Relaxed structures: WMo2ReS8

In WMo2ReS8, every Mo atom was replaced by V or Nb. Each began in the structure of WMo2ReS8, and the atoms and the lattice relaxed within its symmetry.

WV2ReS8 (P-6m2), held on the lattice of WMo2ReS8, relaxed in PBE+D3(BJ) (GPAW):
{"group": "P-6m2", "cell": {"a": 3.147, "c": 24.0}, "sites": [["Re", "1f", "2/3", "1/3", 0.5], ["S", "2h", "1/3", "2/3", 0.0659], ["S", "2h", "1/3", "2/3", 0.4351], ["S", "2i", "2/3", "1/3", 0.1946], ["S", "2i", "2/3", "1/3", 0.318], ["V", "2h", "1/3", "2/3", 0.2561], ["W", "1e", "2/3", "1/3", 0]]}
